In2NbVO6 (R-3)

In2NbVO6 was modelled from InVO3 (R3c; itself made from In2O3 by substitution) by replacing 50% of the V by Nb in an ordered pattern.

Method
VASP relaxed the cell in PBEsol, with PBE PAW potentials (O, V_sv, Nb_sv, In_d), a 520 eV cutoff, Gaussian smearing of 0.1 eV. A copy was also relaxed with the machine-learned potential PET-OMat-S.

Computing times, on virtual CPUs of a shared server
Method | k-points | One run
PBEsol (VASP) | 7×7×7 | 3.6 min on 8 CPUs
revTPSS (VASP) | 7×7×7 | 12 min on 8 CPUs
PET-OMat-S | n/a | under 1 s on 1 CPU
One run is the wall time to compute the 10-atom cell from scratch, at fixed geometry with those k-points, plus any analysis of its bands, orbitals and charges, which differs between methods.

A machine-learned potential finds that this structure, once disturbed, distorts and gains at least 40 meV per atom. PBEsol often misses the gap of magnetic compounds like this one. The spins were started parallel, and another order may lie lower.

Structure
The crystal is trigonal (R-3). Its primitive cell in JSON:
{"lattice_angstrom": [[2.7864, 1.6087, 4.3025], [-2.7864, 1.6087, 4.3025], [0.0, -3.2175, 4.3025]], "species": ["O", "O", "O", "O", "O", "O", "Nb", "V", "In", "In"], "fractional": [[0.1064, 0.685, 0.5094], [0.685, 0.5094, 0.1064], [0.5094, 0.1064, 0.685], [0.015, 0.1906, 0.5936], [0.5936, 0.015, 0.1906], [0.1906, 0.5936, 0.015], [0.85, 0.85, 0.85], [0.35, 0.35, 0.35], [0.5968, 0.5968, 0.5968], [0.1032, 0.1032, 0.1032]]}

Stability
At 0 K, PET-OMat-S finds it unstable, with imaginary vibration at the zone centre (down to 51i cm⁻¹).

Properties
Property | Method and value
Formation energy (eV/atom) | PBEsol gives −1.931
Spin moment per atom (μB) | PBEsol gives 0.16
Volume per atom (Å³) | PBEsol gives 11.57, PET-OMat-S gives 12.87
Bulk modulus (GPa) | PET-OMat-S gives 113

It has no band gap in PBEsol.